Crystal record: Ba3Mg2ZnCu6 (C2/m)

Ba3Mg2ZnCu6 was modelled from BaMgAu2 (R-3m) by replacing Au by Cu, then replacing 33.3% of the Mg by Zn in an ordered pattern.

How was it computed?
r2SCAN: meta-GGA DFT (our DFT code), gave the structure
HSE06: hybrid DFT (our DFT code), at the r2SCAN geometry
PBEsol: plane-wave DFT (our DFT code), relaxed for itself
PET-OMAD-S: machine-learned potential, relaxed for itself

Computing times, on virtual CPUs of a shared AMD EPYC server
Method | k-points | One run
r2SCAN (our DFT code) | 6×6×6 | 3.4 min on 2 CPUs
r2SCAN (VASP) | 6×6×6 | not given
PBEsol (our DFT code) | 6×6×6 | 2.9 min on 1 CPU
r2SCAN+SOC (our DFT code) | 6×6×6 | 4.7 min on 8 CPUs
TM (VASP) | 6×6×6 | not given
HSE06 (our DFT code) | 6×6×6 | 2.3 min on 16 CPUs
HSEsol (our DFT code) | 6×6×6 | 2.2 min on 16 CPUs
PET-OMAD-S | n/a | under 1 s on 1 CPU
One run is the wall time to compute the 12-atom cell from scratch, at fixed geometry with those k-points, plus any analysis of its bands, orbitals and charges, which differs between methods.

HSE06 tends to make a metal's bands too wide and its moments too large, so a GGA is often nearer to measurement. The density of states is a broadened average over interpolated bands, and can be 20% or more from the value at the Fermi level itself.

Where are the atoms?
data_Ba3Mg2ZnCu6
_symmetry_space_group_name_H-M 'C2/m'
_symmetry_Int_Tables_number 12
_cell_length_a 7.727
_cell_length_b 13.407
_cell_length_c 6.117
_cell_angle_alpha 90
_cell_angle_beta 114.58
_cell_angle_gamma 90
loop_
_atom_site_label
_atom_site_fract_x
_atom_site_fract_y
_atom_site_fract_z
Zn1 0 0 0.5
Mg1 0 0.3328 0.5
Ba1 0 0.1629 0
Ba2 0 0.5 0
Cu1 0.1814 0.1609 0.5617
Cu2 0.3035 0 0.4409

What is known of its stability?
At 0 K, PBEsol finds no imaginary vibration at the zone centre. Its r2SCAN energy of mixing from BaMgCu2 and BaZnCu2 in the R-3m structure is +3 meV/atom.

What does the calculation predict?
Property | r2SCAN | HSE06 | PBEsol | PET-OMAD-S
Formation energy (eV/atom) | −0.066 | n/a | −0.050 | −0.022
Volume per atom (Å³) | 24.01 | n/a | 23.08 | 23.33
Bulk modulus (GPa) | n/a | n/a | 43 | 38
Density of states within 0.4 eV of E_F (states/eV per atom) | 0.50 | 0.44 | 0.51 | n/a

It has no band gap in r2SCAN. It has none in HSE06 or HSEsol either.